Relaxed structures: Sr2TiPbO6

Hydrostatic pressure was applied to Sr2TiPbO6. The atoms and the lattice relaxed at each pressure.

Sr2TiPbO6 (Amm2), unstable to distortion according to a learned potential, relaxed in PBE (VASP):
{"group": "Amm2", "cell": {"a": 8.091, "b": 5.913, "c": 6.047}, "sites": [["O", "4c", 0.2691, 0, 0.468], ["O", "4d", 0, 0.226, 0.2155], ["O", "4e", 0.5, 0.2402, 0.7335], ["Pb", "2a", 0, 0, 0.497], ["Sr", "4c", 0.2658, 0, 0.0434], ["Ti", "2b", 0.5, 0, 0.5418]]}

Sr2TiPbO6 (Amm2), unstable to distortion according to a learned potential, relaxed in MS2 (VASP):
{"group": "Amm2", "cell": {"a": 8.099, "b": 5.854, "c": 5.882}, "sites": [["O", "4c", 0.2679, 0, 0.4777], ["O", "4d", 0, 0.2227, 0.2107], ["O", "4e", 0.5, 0.2429, 0.7452], ["Pb", "2a", 0, 0, 0.4942], ["Sr", "4c", 0.2674, 0, 0.0317], ["Ti", "2b", 0.5, 0, 0.5349]]}

Sr2TiPbO6 (Amm2), at 3 GPa, relaxed in PBE (VASP):
{"group": "Amm2", "cell": {"a": 8.057, "b": 5.856, "c": 5.939}, "sites": [["O", "4c", 0.2685, 0, 0.4713], ["O", "4d", 0, 0.2261, 0.2164], ["O", "4e", 0.5, 0.2413, 0.7384], ["Pb", "2a", 0, 0, 0.4971], ["Sr", "4c", 0.2662, 0, 0.0358], ["Ti", "2b", 0.5, 0, 0.539]]}

Sr2TiPbO6 (Amm2), at 6 GPa, relaxed in PBE (VASP):
{"group": "Amm2", "cell": {"a": 8.025, "b": 5.808, "c": 5.856}, "sites": [["O", "4c", 0.2679, 0, 0.4742], ["O", "4d", 0, 0.2258, 0.2168], ["O", "4e", 0.5, 0.2424, 0.7418], ["Pb", "2a", 0, 0, 0.4974], ["Sr", "4c", 0.2664, 0, 0.0303], ["Ti", "2b", 0.5, 0, 0.5364]]}

Sr2TiPbO6 (Amm2), at 9 GPa, relaxed in PBE (VASP):
{"group": "Amm2", "cell": {"a": 7.995, "b": 5.768, "c": 5.787}, "sites": [["O", "4c", 0.2675, 0, 0.4771], ["O", "4d", 0, 0.2249, 0.2164], ["O", "4e", 0.5, 0.2436, 0.7444], ["Pb", "2a", 0, 0, 0.4979], ["Sr", "4c", 0.2666, 0, 0.026], ["Ti", "2b", 0.5, 0, 0.534]]}

Sr2TiPbO6 (Amm2), at 12 GPa, relaxed in PBE (VASP):
{"group": "Amm2", "cell": {"a": 7.969, "b": 5.734, "c": 5.725}, "sites": [["O", "4c", 0.267, 0, 0.4803], ["O", "4d", 0, 0.2232, 0.2151], ["O", "4e", 0.5, 0.2448, 0.7467], ["Pb", "2a", 0, 0, 0.4986], ["Sr", "4c", 0.2667, 0, 0.0227], ["Ti", "2b", 0.5, 0, 0.5317]]}

Sr2TiPbO6 (Amm2), at 12 GPa, relaxed in MS2 (VASP):
{"group": "Amm2", "cell": {"a": 8.022, "b": 5.732, "c": 5.575}, "sites": [["O", "4c", 0.266, 0, 0.5073], ["O", "4d", 0, 0.2099, 0.1997], ["O", "4e", 0.5, 0.2488, 0.2558], ["Pb", "2a", 0, 0, 0.4996], ["Sr", "4c", 0.2682, 0, 0.0119], ["Ti", "2b", 0.5, 0, 0.5109]]}
